Ge2SbS2I3 (Cmcm)

The starting structure is that of Sn2SbS2I3 (Cmcm), with Sn replaced by Ge.

How was it computed?
rev-vdW-DF2: plane-wave DFT (VASP), gave the structure
HSE06@PBE: hybrid DFT (GPAW), at the rev-vdW-DF2 geometry
TASK: meta-GGA DFT (GPAW), at the rev-vdW-DF2 geometry

Computing times, on virtual CPUs of a shared server
Method | k-points | One run
rev-vdW-DF2 (VASP) | 6×6×2 | not given
TASK (GPAW) | 6×6×2 | 21 min on 8 CPUs
HSE06@PBE (GPAW) | 4×4×1 | 6.4 min on 4 CPUs
One run is the wall time to compute the 16-atom cell from scratch, at fixed geometry with those k-points, plus any analysis of its bands, orbitals and charges, which differs between methods.

A machine-learned potential finds that this structure, once disturbed, distorts and gains at least 20 meV per atom. Spin-orbit coupling is left out of the properties listed below, though the crystal holds I. The formation energy's elemental references include the I2 molecule and the S8 molecule. In rev-vdW-DF2, the valence edge lies off the points of symmetry and was only roughly located, which at times puts the hole mass 10% or more off. A review of the runs doubts the band gap from HSE06@PBE (GPAW), as a threshold in the analysis may have set a very small gap to zero, or decided whether a gap counts as direct.

What does the calculation predict?
Property | rev-vdW-DF2 | HSE06@PBE | TASK
Band gap (eV) | 0.73 | 1.37 | 1.42
Formation energy (eV/atom) | −0.479 | n/a | n/a
Volume per atom (Å³) | 27.99 | n/a | n/a
Harmonic-mean electron mass (m_e) | 0.219 | n/a | 0.259
Harmonic-mean hole mass (m_e) | 1.55 | n/a | 2.16

In rev-vdW-DF2 the gap is nearly direct; the valence edge is mainly S p and I p; the conduction edge is mainly Sb p and Ge p. With 8×8×3 k-points in place of 6×6×2, rev-vdW-DF2 gives a harmonic-mean hole mass of 1.73 m_e.

Where are the atoms?
data_Ge2SbS2I3
_symmetry_space_group_name_H-M 'Cmcm'
_symmetry_Int_Tables_number 63
_cell_length_a 4.137
_cell_length_b 13.747
_cell_length_c 15.752
_cell_angle_alpha 90
_cell_angle_beta 90
_cell_angle_gamma 90
loop_
_atom_site_label
_atom_site_fract_x
_atom_site_fract_y
_atom_site_fract_z
S1 0 0.2737 0.081
Ge1 0 0.1397 0.5172
Sb1 0 0.1987 0.25
I1 0 0.564 0.1297
I2 0 0.1417 0.75